Relaxed structures: YInSTe

In YInSTe, every In atom was replaced by Na or Tl. Each began in the structure of YInSTe, and the atoms and the lattice relaxed within its symmetry.

YInSTe (R3m), relaxed in PBEsol (our DFT code):
{"group": "R3m", "cell": {"a": 4.154, "c": 22.961}, "sites": [["In", "3a", 0, 0, 0.8416], ["S", "3a", 0, 0, 0.6132], ["Te", "3a", 0, 0, 0.4188], ["Y", "3a", 0, 0, 0.999]]}

YInSTe (R3m), relaxed in optB86b-vdW (VASP):
{"group": "R3m", "cell": {"a": 4.173, "c": 23.498}, "sites": [["In", "3a", 0, 0, 0.1588], ["S", "3a", 0, 0, 0.3861], ["Te", "3a", 0, 0, 0.5824], ["Y", "3a", 0, 0, 0.0002]]}

YInSTe (R3m), relaxed in HSE06 (our DFT code):
{"group": "R3m", "cell": {"a": 4.204, "c": 24.163}, "sites": [["In", "3a", 0, 0, 0.8364], ["S", "3a", 0, 0, 0.6184], ["Te", "3a", 0, 0, 0.417], ["Y", "3a", 0, 0, 0.0007]]}

YInSTe (R3m), relaxed in N12-SX (VASP):
{"group": "R3m", "cell": {"a": 4.185, "c": 24.587}, "sites": [["In", "3a", 0, 0, 0.8345], ["S", "3a", 0, 0, 0.6199], ["Te", "3a", 0, 0, 0.4169], ["Y", "3a", 0, 0, 0.0012]]}

YInSTe (R3m), relaxed in LDA (CP2K):
{"group": "R3m", "cell": {"a": 4.122, "c": 22.498}, "sites": [["In", "3a", 0, 0, 0.8426], ["S", "3a", 0, 0, 0.6123], ["Te", "3a", 0, 0, 0.4191], ["Y", "3a", 0, 0, 0.9984]]}

YNaSTe (R3m), unstable to distortion according to a learned potential, relaxed in r2SCAN (our DFT code):
{"group": "R3m", "cell": {"a": 4.147, "c": 22.45}, "sites": [["Na", "3a", 0, 0, 0.8452], ["S", "3a", 0, 0, 0.6053], ["Te", "3a", 0, 0, 0.4199], ["Y", "3a", 0, 0, 0.002]]}

YNaSTe (R3m), unstable to distortion according to a learned potential, relaxed in PBEsol (our DFT code):
{"group": "R3m", "cell": {"a": 4.09, "c": 22.304}, "sites": [["Na", "3a", 0, 0, 0.1541], ["S", "3a", 0, 0, 0.395], ["Te", "3a", 0, 0, 0.5801], ["Y", "3a", 0, 0, 0.9983]]}

YNaSTe (R3m), unstable to distortion according to a learned potential, relaxed in optB86b-vdW (VASP):
{"group": "R3m", "cell": {"a": 4.11, "c": 22.372}, "sites": [["Na", "3a", 0, 0, 0.1536], ["S", "3a", 0, 0, 0.3958], ["Te", "3a", 0, 0, 0.5798], ["Y", "3a", 0, 0, 0.9983]]}

YNaSTe (R3m), unstable to distortion according to a learned potential, relaxed in HSE06 (our DFT code):
{"group": "R3m", "cell": {"a": 4.139, "c": 22.485}, "sites": [["Na", "3a", 0, 0, 0.8448], ["S", "3a", 0, 0, 0.6059], ["Te", "3a", 0, 0, 0.4197], ["Y", "3a", 0, 0, 0.0021]]}

YNaSTe (R3m), unstable to distortion according to a learned potential, relaxed in N12-SX (VASP):
{"group": "R3m", "cell": {"a": 4.118, "c": 22.448}, "sites": [["Na", "3a", 0, 0, 0.8455], ["S", "3a", 0, 0, 0.605], ["Te", "3a", 0, 0, 0.4202], ["Y", "3a", 0, 0, 0.0017]]}

YTlSTe (R3m), relaxed in PBEsol (our DFT code):
{"group": "R3m", "cell": {"a": 4.159, "c": 23.373}, "sites": [["S", "3a", 0, 0, 0.6134], ["Te", "3a", 0, 0, 0.4164], ["Tl", "3a", 0, 0, 0.8425], ["Y", "3a", 0, 0, 0.0002]]}

YTlSTe (R3m), relaxed in optB86b-vdW (VASP):
{"group": "R3m", "cell": {"a": 4.179, "c": 23.744}, "sites": [["S", "3a", 0, 0, 0.6135], ["Te", "3a", 0, 0, 0.4157], ["Tl", "3a", 0, 0, 0.8428], ["Y", "3a", 0, 0, 0.0005]]}

YTlSTe (R3m), relaxed in HSE06 (our DFT code):
{"group": "R3m", "cell": {"a": 4.218, "c": 24.165}, "sites": [["S", "3a", 0, 0, 0.6169], ["Te", "3a", 0, 0, 0.4152], ["Tl", "3a", 0, 0, 0.8392], ["Y", "3a", 0, 0, 0.0012]]}

YTlSTe (R3m), relaxed in N12-SX (VASP):
{"group": "R3m", "cell": {"a": 4.204, "c": 24.418}, "sites": [["S", "3a", 0, 0, 0.382], ["Te", "3a", 0, 0, 0.5848], ["Tl", "3a", 0, 0, 0.162], ["Y", "3a", 0, 0, 0.9987]]}

YTlSTe (R3m), relaxed in LDA (CP2K):
{"group": "R3m", "cell": {"a": 4.12, "c": 23.044}, "sites": [["S", "3a", 0, 0, 0.6128], ["Te", "3a", 0, 0, 0.4164], ["Tl", "3a", 0, 0, 0.8434], ["Y", "3a", 0, 0, 0.9999]]}

YNaSTe (R3m), held on the lattice of YInSTe, relaxed in r2SCAN (our DFT code):
{"group": "R3m", "cell": {"a": 4.216, "c": 23.928}, "sites": [["Na", "3a", 0, 0, 0.8402], ["S", "3a", 0, 0, 0.6118], ["Te", "3a", 0, 0, 0.4175], ["Y", "3a", 0, 0, 0.003]]}

YNaSTe (R3m), held on the lattice of YInSTe, relaxed in PBEsol (our DFT code):
{"group": "R3m", "cell": {"a": 4.154, "c": 22.961}, "sites": [["Na", "3a", 0, 0, 0.156], ["S", "3a", 0, 0, 0.3918], ["Te", "3a", 0, 0, 0.5818], ["Y", "3a", 0, 0, 0.9979]]}

YNaSTe (R3m), held on the lattice of YInSTe, relaxed in optB86b-vdW (VASP):
{"group": "R3m", "cell": {"a": 4.172, "c": 23.5}, "sites": [["Na", "3a", 0, 0, 0.1556], ["S", "3a", 0, 0, 0.3917], ["Te", "3a", 0, 0, 0.5823], ["Y", "3a", 0, 0, 0.9979]]}

YNaSTe (R3m), held on the lattice of YInSTe, relaxed in HSE06 (our DFT code):
{"group": "R3m", "cell": {"a": 4.204, "c": 24.136}, "sites": [["Na", "3a", 0, 0, 0.1625], ["S", "3a", 0, 0, 0.3861], ["Te", "3a", 0, 0, 0.5824], ["Y", "3a", 0, 0, 0.9965]]}

YNaSTe (R3m), held on the lattice of YInSTe, relaxed in N12-SX (VASP):
{"group": "R3m", "cell": {"a": 4.185, "c": 24.59}, "sites": [["Na", "3a", 0, 0, 0.8347], ["S", "3a", 0, 0, 0.6159], ["Te", "3a", 0, 0, 0.4179], ["Y", "3a", 0, 0, 0.0039]]}
